Crystal record: KLaZrSnO6 (I-4)

This crystal was built from KLaSn2O6 (I-42m; itself made from SrTiO3 by substitution) by replacing 50% of the Sn by Zr in an ordered pattern.

Method
The geometry is from r2SCAN (VASP, 520 eV cutoff) under symmetry constraints. Single-point runs followed with the hybrid HSE06@PBE (GPAW). Values from PBEsol (Quantum ESPRESSO) and the machine-learned potential MACE-MPA-0 follow a separate relaxation.

Computing times, on virtual CPUs of a shared Intel Xeon server
Method | k-points | One run
r2SCAN (VASP) | 7×7×7 | not given
r2SCAN (GPAW) | 7×7×7 | 26 min on 8 CPUs
PBEsol (Quantum ESPRESSO) | 7×7×7 | not given
TPSS (VASP) | 7×7×7 | not given
HSE06@PBE (GPAW) | 4×4×4 | 15 min on 4 CPUs
MACE-MPA-0 | n/a | under 1 s on 1 CPU
One run is the wall time to compute the 10-atom cell from scratch, at fixed geometry with those k-points, plus any analysis of its bands, orbitals and charges, which differs between methods.

A machine-learned potential finds that this structure, once disturbed, distorts and gains at least 6 meV per atom.

Structure
The crystal is tetragonal (I-4). Its primitive cell in POSCAR format:
KLaZrSnO6
1.0
2.8613 2.8613 4.1506
-2.8613 -2.8613 4.1506
2.8613 -2.8613 -4.1506
O K Zr Sn La
6 1 1 1 1
Direct
0.5755 0.5787 0.612
0.0365 0.4245 0.0032
0.4213 0.0333 0.9968
0.9667 0.9635 0.388
0.4988 0.9988 0.5
0.0012 0.5012 0.5
0.5 0.5 0
0.75 0.25 0.5
0.25 0.75 0.5
0 0 0

La has 8 O at 2.46 to 2.86 Å.

Properties
Property | r2SCAN | HSE06@PBE | PBEsol | MACE-MPA-0
Band gap (eV) | 4.47 | 5.97 | 3.75 | n/a
Formation energy (eV/atom) | −2.967 | n/a | −2.720 | −2.780
Volume per atom (Å³) | 13.59 | n/a | 13.45 | 13.96
Harmonic-mean electron mass (m_e) | 0.862 | n/a | n/a | n/a

In r2SCAN the gap is nearly direct; the valence edge is mainly O p; the conduction edge is mainly Zr d and Sn s.

Stability
At 0 K, MACE-MPA-0 finds it unstable, with imaginary vibration at the zone centre (down to 106i cm⁻¹).